Relaxed structures: InGa3Se3S

One point defect at a time was put into a sheet of InGa3Se3S: S vacancy; Se vacancy (next to 3 Ga). The perfect cell has 48 atoms. Its lattice was held, and the atoms relaxed.

A sheet of InGa3Se3S, relaxed in HSE06:
48
Lattice="-6.5751 11.3725 0 -6.5751 -11.3725 0 0 0 18.1038" pbc="T T F"
Se -8.676 -5.686 6.522
Se -8.676 -1.895 6.522
Se -2.101 -1.895 6.522
Se -8.676 1.895 6.522
Se -2.101 1.895 6.522
Se -8.676 5.686 6.522
Se -5.563 -7.582 6.664
Se -5.563 -3.791 6.664
Se -12.138 0 6.664
Se -5.563 0 6.664
Se -5.563 3.791 6.664
Se -5.563 7.582 6.664
Ga -6.613 -9.477 7.819
Ga -6.613 -5.686 7.819
Ga -6.613 -1.895 7.819
Ga -6.613 1.895 7.819
Ga -6.613 5.686 7.819
Ga -6.613 9.477 7.819
In -9.826 -3.791 7.882
In -3.251 -3.791 7.882
In -9.826 0 7.882
In -3.251 0 7.882
In -9.826 3.791 7.882
In -3.251 3.791 7.882
Ga -6.58 -9.477 10.309
Ga -6.58 -5.686 10.309
Ga -6.58 -1.895 10.309
Ga -6.58 1.895 10.309
Ga -6.58 5.686 10.309
Ga -6.58 9.477 10.309
Ga -9.885 -3.791 10.481
Ga -3.31 -3.791 10.481
Ga -9.885 0 10.481
Ga -3.31 0 10.481
Ga -9.885 3.791 10.481
Ga -3.31 3.791 10.481
S -5.519 -7.582 11.319
S -5.519 -3.791 11.319
S -12.094 0 11.319
S -5.519 0 11.319
S -5.519 3.791 11.319
S -5.519 7.582 11.319
Se -8.744 -5.686 11.592
Se -8.744 -1.895 11.592
Se -2.169 -1.895 11.592
Se -8.744 1.895 11.592
Se -2.169 1.895 11.592
Se -8.744 5.686 11.592

A sheet of InGa3Se3S, relaxed in PBEsol:
48
Lattice="-6.5122 11.2672 0 -6.5122 -11.2672 0 0 0 18.1038" pbc="T T F"
Se -8.594 -5.634 6.508
Se -8.594 -1.878 6.508
Se -2.082 -1.878 6.508
Se -8.594 1.878 6.508
Se -2.082 1.878 6.508
Se -8.594 5.634 6.508
Se -5.507 -7.511 6.655
Se -5.507 -3.756 6.655
Se -12.02 0 6.655
Se -5.507 0 6.655
Se -5.507 3.756 6.655
Se -5.507 7.511 6.655
Ga -6.552 -9.389 7.827
Ga -6.552 -5.634 7.827
Ga -6.552 -1.878 7.827
Ga -6.552 1.878 7.827
Ga -6.552 5.634 7.827
Ga -6.552 9.389 7.827
In -9.728 -3.756 7.9
In -3.216 -3.756 7.9
In -9.728 0 7.9
In -3.216 0 7.9
In -9.728 3.756 7.9
In -3.216 3.756 7.9
Ga -6.521 -9.389 10.291
Ga -6.521 -5.634 10.291
Ga -6.521 -1.878 10.291
Ga -6.521 1.878 10.291
Ga -6.521 5.634 10.291
Ga -6.521 9.389 10.291
Ga -9.79 -3.756 10.476
Ga -3.278 -3.756 10.476
Ga -9.79 0 10.476
Ga -3.277 0 10.476
Ga -9.79 3.756 10.476
Ga -3.278 3.756 10.476
S -5.471 -7.511 11.328
S -5.471 -3.756 11.328
S -11.984 0 11.328
S -5.471 0 11.328
S -5.471 3.756 11.328
S -5.471 7.511 11.328
Se -8.656 -5.634 11.604
Se -8.656 -1.878 11.604
Se -2.144 -1.878 11.604
Se -8.656 1.878 11.604
Se -2.144 1.878 11.604
Se -8.656 5.634 11.604

A sheet of InGa3Se3S, relaxed in r2SCAN+D3(BJ):
48
Lattice="-6.5374 11.3075 0 -6.5374 -11.3075 0 0 0 18.1038" pbc="T T F"
Se -8.628 -5.654 6.518
Se -8.628 -1.885 6.518
Se -2.091 -1.885 6.518
Se -8.628 1.885 6.518
Se -2.091 1.885 6.518
Se -8.628 5.654 6.518
Se -5.528 -7.538 6.669
Se -5.528 -3.769 6.669
Se -12.065 0 6.669
Se -5.528 0 6.669
Se -5.528 3.769 6.669
Se -5.528 7.538 6.669
Ga -6.578 -9.423 7.823
Ga -6.578 -5.654 7.823
Ga -6.578 -1.885 7.823
Ga -6.578 1.885 7.823
Ga -6.578 5.654 7.823
Ga -6.578 9.423 7.823
In -9.764 -3.769 7.901
In -3.227 -3.769 7.901
In -9.764 0 7.901
In -3.227 0 7.901
In -9.764 3.769 7.901
In -3.227 3.769 7.901
Ga -6.546 -9.423 10.292
Ga -6.546 -5.654 10.292
Ga -6.546 -1.885 10.292
Ga -6.546 1.885 10.292
Ga -6.546 5.654 10.292
Ga -6.546 9.423 10.292
Ga -9.827 -3.769 10.48
Ga -3.29 -3.769 10.48
Ga -9.827 0 10.48
Ga -3.29 0 10.48
Ga -9.827 3.769 10.48
Ga -3.29 3.769 10.48
S -5.491 -7.538 11.313
S -5.491 -3.769 11.313
S -12.028 0 11.313
S -5.491 0 11.313
S -5.491 3.769 11.313
S -5.491 7.538 11.313
Se -8.691 -5.654 11.593
Se -8.691 -1.885 11.593
Se -2.154 -1.885 11.593
Se -8.691 1.885 11.593
Se -2.154 1.885 11.593
Se -8.691 5.654 11.593

A neutral S vacancy in a sheet of InGa3Se3S, 48-atom cell, relaxed in HSE06:
47
Lattice="-6.5751 11.3725 0 -6.5751 -11.3725 0 0 0 18.1038" pbc="T T F"
Se -8.663 -5.695 6.526
Se -8.676 -1.893 6.525
Se -2.098 -1.89 6.546
Se -12.102 0 6.512
Se -8.676 1.893 6.525
Se -2.098 1.89 6.546
Se -8.663 5.695 6.526
Se -5.537 -7.568 6.669
Se -5.554 -3.783 6.694
Se -5.563 0 6.673
Se -5.554 3.783 6.694
Se -5.537 7.568 6.669
Ga -6.551 -9.527 7.728
Ga -6.551 9.527 7.728
Ga -6.608 -5.685 7.834
Ga -6.626 -1.885 7.839
Ga -6.626 1.885 7.839
Ga -6.608 5.685 7.834
In -9.799 -3.795 7.896
In -3.238 -3.796 7.905
In -9.844 0 7.904
In -3.264 0 7.903
In -9.799 3.795 7.896
In -3.238 3.796 7.905
Ga -6.482 -9.506 10.25
Ga -6.482 9.506 10.25
Ga -6.58 -5.673 10.325
Ga -6.636 -1.862 10.33
Ga -6.636 1.862 10.33
Ga -6.58 5.673 10.325
Ga -9.87 -3.782 10.493
Ga -3.29 -3.785 10.505
Ga -10.34 0 10.492
Ga -3.298 0 10.496
Ga -9.87 3.782 10.493
Ga -3.29 3.785 10.505
S -5.513 -7.601 11.302
S -5.522 -3.768 11.327
S -5.52 0 11.342
S -5.522 3.768 11.327
S -5.513 7.601 11.302
Se -8.851 -1.824 11.55
Se -8.851 1.824 11.55
Se -8.736 -5.683 11.615
Se -2.077 -1.869 11.567
Se -2.077 1.869 11.567
Se -8.736 5.683 11.615

A neutral S vacancy in a sheet of InGa3Se3S, 48-atom cell, relaxed in PBEsol:
47
Lattice="-6.5122 11.2672 0 -6.5122 -11.2672 0 0 0 18.1038" pbc="T T F"
Se -8.58 -5.644 6.508
Se -8.596 -1.876 6.519
Se -2.078 -1.871 6.542
Se -11.986 0 6.467
Se -8.596 1.876 6.519
Se -2.078 1.871 6.542
Se -8.58 5.644 6.508
Se -5.481 -7.5 6.671
Se -5.5 -3.747 6.689
Se -5.51 0 6.662
Se -5.5 3.747 6.689
Se -5.481 7.5 6.671
Ga -6.481 -9.453 7.737
Ga -6.481 9.453 7.737
Ga -6.55 -5.633 7.844
Ga -6.564 -1.866 7.848
Ga -6.564 1.866 7.848
Ga -6.55 5.633 7.844
In -9.697 -3.767 7.918
In -3.203 -3.764 7.926
In -9.77 0 7.906
In -3.235 0 7.928
In -9.697 3.767 7.918
In -3.203 3.764 7.926
Ga -6.391 -9.475 10.236
Ga -6.391 9.475 10.236
Ga -6.522 -5.627 10.309
Ga -6.576 -1.843 10.314
Ga -6.576 1.843 10.314
Ga -6.522 5.627 10.309
Ga -9.776 -3.753 10.491
Ga -3.255 -3.747 10.502
Ga -10.265 0 10.47
Ga -3.271 0 10.497
Ga -3.255 3.747 10.502
Ga -9.776 3.753 10.491
S -5.468 -7.546 11.3
S -5.476 -3.731 11.336
S -5.476 3.731 11.336
S -5.468 7.546 11.3
S -5.475 0 11.358
Se -8.649 -5.632 11.633
Se -8.779 -1.79 11.55
Se -2.04 -1.848 11.568
Se -8.779 1.79 11.55
Se -2.04 1.848 11.568
Se -8.649 5.632 11.633

A neutral S vacancy in a sheet of InGa3Se3S, 48-atom cell, relaxed in r2SCAN:
47
Lattice="-6.5673 11.3572 0 -6.5673 -11.3572 0 0 0 18.1038" pbc="T T F"
Se -8.652 -5.688 6.522
Se -8.667 -1.89 6.528
Se -2.094 -1.887 6.547
Se -12.09 0 6.519
Se -8.667 1.89 6.528
Se -2.094 1.887 6.547
Se -8.652 5.688 6.522
Se -5.531 -7.559 6.677
Se -5.547 -3.777 6.697
Se -5.556 0 6.676
Se -5.547 3.777 6.697
Se -5.531 7.559 6.677
Ga -6.546 -9.514 7.737
Ga -6.546 9.514 7.737
Ga -6.603 -5.676 7.834
Ga -6.619 -1.882 7.839
Ga -6.619 1.882 7.839
Ga -6.603 5.676 7.834
In -9.784 -3.793 7.908
In -3.232 -3.792 7.916
In -9.835 0 7.917
In -3.258 0 7.917
In -9.784 3.793 7.908
In -3.232 3.792 7.916
Ga -6.47 -9.501 10.244
Ga -6.47 9.501 10.244
Ga -6.575 -5.664 10.31
Ga -6.626 -1.859 10.316
Ga -6.626 1.859 10.316
Ga -6.575 5.664 10.31
Ga -9.859 -3.78 10.492
Ga -3.286 -3.78 10.503
Ga -10.321 0 10.492
Ga -3.294 0 10.498
Ga -9.859 3.78 10.492
Ga -3.286 3.78 10.503
S -5.508 -7.588 11.294
S -5.518 -3.762 11.321
S -5.516 0 11.337
S -5.518 3.762 11.321
S -5.508 7.588 11.294
Se -8.839 -1.823 11.547
Se -8.839 1.823 11.547
Se -8.725 -5.677 11.614
Se -2.075 -1.868 11.564
Se -2.075 1.868 11.564
Se -8.725 5.677 11.614

A neutral Se vacancy (next to 3 Ga) in a sheet of InGa3Se3S, 48-atom cell, relaxed in HSE06:
47
Lattice="-6.5751 11.3725 0 -6.5751 -11.3725 0 0 0 18.1038" pbc="T T F"
Se -8.704 1.895 6.387
Se -2.118 1.895 6.508
Se -8.679 -5.655 6.556
Se -8.699 -1.853 6.569
Se -2.104 -1.927 6.556
Se -5.533 -0.04 6.64
Se -5.533 3.831 6.64
Se -8.699 5.644 6.569
Se -5.572 -7.587 6.664
Se -5.563 -3.792 6.679
Se -12.147 0.006 6.664
Se -5.563 7.583 6.679
Ga -6.649 1.895 7.599
Ga -6.632 -9.477 7.822
Ga -6.602 -5.695 7.835
Ga -6.623 -1.905 7.829
Ga -6.623 5.696 7.829
Ga -6.602 9.486 7.835
In -9.835 -3.759 7.922
In -3.26 -3.822 7.922
In -3.229 -0.005 7.886
In -9.838 0.073 7.929
In -9.838 3.718 7.929
In -3.229 3.796 7.886
Ga -6.228 1.895 10.077
Ga -6.628 -9.477 10.314
Ga -6.567 -5.697 10.323
Ga -6.624 -1.877 10.314
Ga -6.624 5.668 10.314
Ga -6.567 9.488 10.323
Ga -3.323 -3.913 10.52
Ga -9.898 -3.668 10.52
Ga -3.262 -0.029 10.493
Ga -9.896 0.508 10.536
Ga -9.896 3.283 10.536
Ga -3.262 3.82 10.493
S -5.545 -7.624 11.311
S -5.541 -3.79 11.337
S -12.12 0.043 11.311
S -5.513 0.041 11.295
S -5.513 3.75 11.295
S -5.541 7.581 11.337
Se -8.779 -1.666 11.545
Se -8.779 5.457 11.545
Se -8.749 -5.627 11.598
Se -2.174 -1.955 11.598
Se -2.191 1.895 11.618

A neutral Se vacancy (next to 3 Ga) in a sheet of InGa3Se3S, 48-atom cell, relaxed in PBEsol:
47
Lattice="-6.5122 11.2672 0 -6.5122 -11.2672 0 0 0 18.1038" pbc="T T F"
Se -8.638 1.878 6.339
Se -8.6 -5.608 6.547
Se -2.088 -1.904 6.547
Se -2.1 1.878 6.497
Se -8.617 -1.84 6.552
Se -8.617 5.596 6.552
Se -5.517 -7.518 6.658
Se -5.509 -3.76 6.668
Se -12.03 0.006 6.658
Se -5.486 -0.037 6.653
Se -5.486 3.793 6.653
Se -5.509 7.515 6.668
Ga -6.624 1.878 7.612
Ga -6.573 -9.389 7.832
Ga -6.541 -5.643 7.845
Ga -6.565 -1.895 7.842
Ga -6.565 5.651 7.842
Ga -6.541 9.398 7.845
In -3.227 -3.785 7.939
In -9.74 -3.726 7.939
In -3.196 0.001 7.914
In -9.734 0.08 7.93
In -9.734 3.676 7.93
In -3.196 3.755 7.914
Ga -6.277 1.878 10.08
Ga -6.553 -9.389 10.298
Ga -6.498 -5.65 10.308
Ga -6.557 -1.866 10.3
Ga -6.557 5.621 10.3
Ga -6.498 9.405 10.308
Ga -3.287 -3.873 10.515
Ga -9.799 -3.639 10.515
Ga -3.238 -0.02 10.494
Ga -9.752 0.497 10.517
Ga -9.752 3.259 10.517
Ga -3.238 3.776 10.494
S -5.461 -7.558 11.308
S -5.49 -3.756 11.35
S -11.973 0.046 11.308
S -5.481 0.043 11.293
S -5.481 3.713 11.293
S -5.49 7.512 11.35
Se -8.657 -5.578 11.611
Se -2.145 -1.933 11.611
Se -8.691 -1.651 11.553
Se -2.156 1.878 11.635
Se -8.691 5.406 11.553

A neutral Se vacancy (next to 3 Ga) in a sheet of InGa3Se3S, 48-atom cell, relaxed in r2SCAN:
47
Lattice="-6.5673 11.3572 0 -6.5673 -11.3572 0 0 0 18.1038" pbc="T T F"
Se -8.694 1.893 6.385
Se -2.115 1.893 6.507
Se -8.668 -5.649 6.553
Se -8.689 -1.852 6.569
Se -2.1 -1.923 6.553
Se -5.528 -0.037 6.649
Se -5.528 3.823 6.649
Se -8.689 5.638 6.569
Se -5.562 -7.577 6.675
Se -5.555 -3.787 6.682
Se -12.129 0.006 6.675
Se -5.555 7.573 6.682
Ga -6.649 1.893 7.607
Ga -6.628 -9.464 7.825
Ga -6.597 -5.685 7.837
Ga -6.617 -1.904 7.831
Ga -6.617 5.69 7.831
Ga -6.597 9.471 7.837
In -9.821 -3.757 7.932
In -3.253 -3.815 7.932
In -3.221 -0.006 7.898
In -9.818 0.073 7.943
In -9.818 3.713 7.943
In -3.221 3.791 7.898
Ga -6.244 1.893 10.07
Ga -6.621 -9.464 10.302
Ga -6.561 -5.688 10.31
Ga -6.618 -1.876 10.301
Ga -6.618 5.661 10.301
Ga -6.561 9.474 10.31
Ga -3.319 -3.905 10.519
Ga -9.886 -3.666 10.519
Ga -3.259 -0.028 10.492
Ga -9.876 0.509 10.538
Ga -9.876 3.277 10.538
Ga -3.259 3.813 10.492
S -5.535 -7.614 11.3
S -5.536 -3.785 11.332
S -12.102 0.042 11.3
S -5.512 0.042 11.284
S -5.512 3.744 11.284
S -5.536 7.571 11.332
Se -8.766 -1.669 11.544
Se -8.766 5.455 11.544
Se -8.738 -5.621 11.598
Se -2.171 -1.951 11.598
Se -2.187 1.893 11.616

A neutral Se vacancy (next to 3 Ga) in a sheet of InGa3Se3S, 48-atom cell, relaxed in r2SCAN+D3(BJ):
47
Lattice="-6.5374 11.3075 0 -6.5374 -11.3075 0 0 0 18.1038" pbc="T T F"
Se -8.662 1.885 6.376
Se -2.107 1.885 6.505
Se -8.631 -5.625 6.552
Se -2.094 -1.913 6.552
Se -8.651 -1.846 6.565
Se -8.651 5.615 6.565
Se -5.534 -7.544 6.677
Se -5.528 -3.771 6.681
Se -12.071 0.005 6.677
Se -5.503 -0.036 6.652
Se -5.503 3.805 6.652
Se -5.528 7.54 6.681
Ga -6.628 1.885 7.609
Ga -6.599 -9.423 7.827
Ga -6.568 -5.66 7.839
Ga -6.589 -1.897 7.832
Ga -6.589 5.666 7.832
Ga -6.568 9.43 7.839
In -3.237 -3.798 7.939
In -9.775 -3.74 7.939
In -3.207 -0.004 7.906
In -9.769 0.073 7.946
In -9.769 3.697 7.946
In -3.207 3.773 7.906
Ga -6.243 1.885 10.069
Ga -6.59 -9.423 10.297
Ga -6.53 -5.665 10.306
Ga -6.588 -1.868 10.296
Ga -6.588 5.637 10.296
Ga -6.53 9.434 10.306
Ga -3.302 -3.889 10.518
Ga -9.839 -3.649 10.518
Ga -3.247 -0.025 10.493
Ga -9.815 0.507 10.535
Ga -9.815 3.262 10.535
Ga -3.247 3.795 10.493
S -5.502 -7.582 11.296
S -5.512 -3.767 11.333
S -12.039 0.043 11.296
S -5.495 0.043 11.282
S -5.495 3.726 11.282
S -5.512 7.537 11.333
Se -8.725 -1.659 11.546
Se -8.725 5.428 11.546
Se -8.697 -5.597 11.599
Se -2.159 -1.942 11.599
Se -2.175 1.885 11.62
